Relaxed structures: Cs2As3

One point defect at a time was put into Cs2As3: As interstitial; Cs interstitial; F interstitial. The perfect cell has 30 atoms. Its lattice was held, and the atoms relaxed.

Cs2As3 (Fmmm), relaxed in r2SCAN:
{"group": "Fmmm", "cell": {"a": 9.751, "b": 10.527, "c": 15.796}, "sites": [["As", "8i", 0, 0, 0.3481], ["As", "16n", 0.2114, 0, 0.4245], ["Cs", "8f", 0.25, 0.25, 0.25], ["Cs", "8h", 0, 0.227, 0]]}

A neutral As interstitial in Cs2As3 (Fmmm), 30-atom cell, spin-polarized, relaxed in r2SCAN:
31
Lattice="0 -5.2637 -7.8982 0 -5.2637 7.8982 -14.6261 5.2637 0" pbc="T T T"
As -5.655 -4.35 -4.693
Cs -2.365 -2.74 -4.133
Cs -12.24 -2.662 -4.025
Cs -7.858 -2.124 -3.56
As -14.54 0.047 -2.48
As -9.783 -5.3 -2.379
As -2.745 -0.275 -1.384
As -1.974 -5.415 -1.292
As -12.491 -0.131 -1.265
As -11.852 -5.161 -1.208
As -7.759 -5.167 -1.124
As -6.797 0.137 -1.004
Cs -4.859 -3.129 -0.55
Cs -14.587 -2.912 -0.063
Cs -14.589 2.854 -0.11
Cs -9.766 2.434 0.031
Cs -9.8 -2.37 0.072
Cs -4.839 -7.588 0.187
As -2.656 0.063 0.989
As -1.999 -5.178 1.079
As -12.519 0.087 1.109
As -11.905 -5.314 1.174
As -7.798 -5.28 1.256
As -6.76 -0.282 1.372
As -4.508 -0.944 2.19
As -14.579 -0.133 2.29
As -9.882 -5.096 2.411
Cs -12.202 -2.583 3.947
Cs -2.132 -2.837 3.997
Cs -7.258 -2.582 4.103
As -4.823 -5.024 5.493

A neutral As interstitial in Cs2As3 (Fmmm), 30-atom cell, spin-polarized, relaxed in PBEsol (doubtful):
31
Lattice="0 -5.1798 -7.794 0 -5.1798 7.794 -14.3558 5.1798 0" pbc="T T T"
As -5.57 -4.278 -4.569
Cs -2.326 -2.693 -4.062
Cs -12.01 -2.613 -3.982
Cs -7.71 -2.076 -3.514
As -14.277 0.051 -2.48
As -9.59 -5.198 -2.402
As -2.653 -0.26 -1.368
As -1.981 -5.332 -1.287
As -12.224 -0.137 -1.27
As -11.663 -5.067 -1.227
As -7.561 -5.078 -1.149
As -6.704 0.131 -0.997
Cs -4.755 -3.03 -0.534
Cs -14.317 -2.824 -0.057
Cs -14.319 2.773 -0.114
Cs -9.592 2.448 0.006
Cs -9.622 -2.374 0.056
Cs -4.74 -7.528 0.205
As -2.579 0.048 1.008
As -2.002 -5.083 1.086
As -12.248 0.095 1.104
As -11.723 -5.23 1.157
As -7.611 -5.196 1.237
As -6.68 -0.283 1.377
As -4.438 -0.967 2.201
As -14.307 -0.129 2.291
As -9.698 -5.016 2.393
Cs -11.972 -2.541 3.888
Cs -2.079 -2.798 3.959
Cs -7.147 -2.561 4.049
As -4.739 -4.955 5.393

A neutral Cs interstitial in Cs2As3 (Fmmm), 30-atom cell, relaxed in r2SCAN:
31
Lattice="0 -5.2637 -7.8982 0 -5.2637 7.8982 -14.6261 5.2637 0" pbc="T T T"
Cs -12.175 -2.623 -4.017
Cs -7.463 -2.534 -3.813
Cs -2.287 -2.534 -3.813
As -9.829 -5.089 -2.452
As -14.548 0.175 -2.452
As -4.875 -0.176 -2.424
Cs -4.875 -7.052 -2.342
As -11.872 -5.38 -1.257
As -12.505 -0.116 -1.257
As -7.776 -5.343 -1.246
As -1.975 -5.343 -1.246
As -6.848 0.477 -1.166
Cs -0.005 -8.152 -0.062
Cs -9.75 -2.307 -0.077
Cs -0.001 -2.307 -0.077
Cs -9.745 2.376 -0.062
Cs -4.875 -2.84 -0.011
Cs -4.875 -7.485 1.142
As -11.875 -5.093 1.115
As -7.78 -5.113 1.128
As -1.971 -5.113 1.128
As -12.502 0.171 1.115
As -6.93 -0.128 1.187
As -2.82 -0.128 1.187
As -9.837 -5.434 2.314
As -14.54 -0.17 2.314
As -4.875 -0.061 2.48
Cs -7.893 -2.661 3.752
Cs -1.858 -2.661 3.752
Cs -12.202 -2.623 3.881
As -2.903 -4.787 6.732

A neutral Cs interstitial in Cs2As3 (Fmmm), 30-atom cell, relaxed in PBEsol:
31
Lattice="0 -5.1798 -7.794 0 -5.1798 7.794 -14.3558 5.1798 0" pbc="T T T"
As -9.653 -0.167 -5.478
Cs -11.945 -2.582 -3.964
Cs -7.318 -2.497 -3.768
Cs -2.253 -2.497 -3.768
As -9.651 -5.006 -2.452
As -14.276 0.174 -2.452
As -4.785 -0.165 -2.423
Cs -4.785 -6.954 -2.313
As -11.694 -5.3 -1.255
As -12.232 -0.12 -1.255
As -7.597 -5.266 -1.245
As -1.974 -5.266 -1.245
As -6.753 0.482 -1.158
Cs -0.002 -7.979 -0.061
Cs -9.575 -2.315 -0.074
Cs -9.569 2.38 -0.061
Cs -14.351 2.865 -0.074
Cs -4.785 -2.76 -0.022
Cs -4.785 -7.401 1.101
As -11.693 -5.01 1.118
As -7.596 -5.019 1.129
As -1.975 -5.019 1.129
As -12.233 0.17 1.118
As -6.836 -0.131 1.189
As -2.734 -0.131 1.189
As -14.273 -0.167 2.316
As -4.785 -0.063 2.487
Cs -7.744 -2.617 3.707
Cs -1.827 -2.617 3.707
Cs -11.981 -2.582 3.83
As -2.818 -4.698 6.636

A neutral F interstitial in Cs2As3 (Fmmm), 30-atom cell, relaxed in r2SCAN:
31
Lattice="0 -5.2637 -7.8982 0 -5.2637 7.8982 -14.6261 5.2637 0" pbc="T T T"
Cs -7.307 -2.715 -4.011
Cs -2.443 -2.715 -4.011
Cs -12.238 -2.565 -3.88
As -4.875 -0.258 -2.503
As -9.818 -5.137 -2.324
As -14.558 0.126 -2.324
As -6.937 -0.083 -1.322
As -2.814 -0.083 -1.322
As -11.874 -5.197 -1.114
As -7.772 -5.185 -1.108
As -1.978 -5.185 -1.108
As -12.503 0.067 -1.114
Cs -4.875 -7.521 -0.16
Cs -4.875 -2.946 0.044
Cs -14.617 -2.819 0.002
Cs -9.76 2.445 0.002
Cs -9.773 -2.313 0.1
Cs -14.604 2.95 0.1
As -6.927 0.053 1.037
As -2.824 0.053 1.037
As -11.857 -5.216 1.263
As -7.757 -5.193 1.257
As -1.993 -5.193 1.257
As -12.52 0.048 1.263
As -4.875 0.076 2.237
As -9.8 -5.252 2.481
As -14.576 0.011 2.481
Cs -12.138 -2.565 4.018
Cs -7.157 -2.488 4.023
Cs -2.594 -2.488 4.023
F -4.875 -1.71 5.129

A neutral F interstitial in Cs2As3 (Fmmm), 30-atom cell, relaxed in PBEsol:
31
Lattice="0 -5.1798 -7.794 0 -5.1798 7.794 -14.3558 5.1798 0" pbc="T T T"
Cs -7.168 -2.671 -3.957
Cs -2.403 -2.671 -3.957
Cs -12.01 -2.527 -3.828
As -4.785 -0.221 -2.506
As -9.635 -5.059 -2.323
As -14.291 0.121 -2.323
As -6.849 -0.091 -1.324
As -2.721 -0.091 -1.324
As -11.692 -5.118 -1.115
As -7.585 -5.109 -1.11
As -1.985 -5.109 -1.11
As -12.234 0.062 -1.115
Cs -4.785 -7.457 -0.177
Cs -4.785 -2.846 0.028
Cs -14.344 -2.733 0.013
Cs -9.582 2.446 0.013
Cs -9.594 -2.319 0.097
Cs -14.333 2.861 0.097
As -6.838 0.056 1.046
As -2.733 0.056 1.046
As -11.674 -5.131 1.268
As -7.57 -5.104 1.261
As -2.001 -5.104 1.261
As -12.252 0.049 1.268
As -4.785 0.057 2.244
As -9.615 -5.173 2.482
As -14.312 0.007 2.482
Cs -11.916 -2.527 3.966
Cs -7.04 -2.452 3.968
Cs -2.53 -2.452 3.968
F -4.785 -1.645 5.044
